Relaxed structures: NbN

In NbN, every Nb atom was replaced by V, Ta or W. Each began in the structure of NbN, and the atoms and the lattice relaxed within its symmetry.

WN (P-6m2), held on the lattice of NbN, relaxed in PBEsol (VASP):
{"group": "P-6m2", "cell": {"a": 2.934, "c": 2.856}, "sites": [["N", "1a", 0, 0, 0], ["W", "1d", "1/3", "2/3", 0.5]]}
